Relaxed structures: Si5Ge3

In Si5Ge3, every Si atom was replaced by C or Sn. Each began in the structure of Si5Ge3, and the atoms and the lattice relaxed within its symmetry.

Ge3C5 (P-43m), relaxed in PBEsol (our DFT code):
{"group": "P-43m", "cell": {"a": 4.324}, "sites": [["C", "1a", 0, 0, 0], ["C", "4e", 0.2206, 0.2206, 0.7794], ["Ge", "3c", 0, 0.5, 0.5]]}

Ge3C5 (P-43m), relaxed in PBE (VASP):
{"group": "P-43m", "cell": {"a": 4.383}, "sites": [["C", "1a", 0, 0, 0], ["C", "4e", 0.2197, 0.2197, 0.7803], ["Ge", "3c", 0, 0.5, 0.5]]}

Ge3C5 (P-43m), relaxed in r2SCAN (our DFT code):
{"group": "P-43m", "cell": {"a": 4.334}, "sites": [["C", "1a", 0, 0, 0], ["C", "4e", 0.2226, 0.2226, 0.7774], ["Ge", "3c", 0, 0.5, 0.5]]}

Sn5Ge3 (P-43m), relaxed in PBEsol (our DFT code):
{"group": "P-43m", "cell": {"a": 6.226}, "sites": [["Ge", "3c", 0, 0.5, 0.5], ["Sn", "1a", 0, 0, 0], ["Sn", "4e", 0.2578, 0.2578, 0.7422]]}
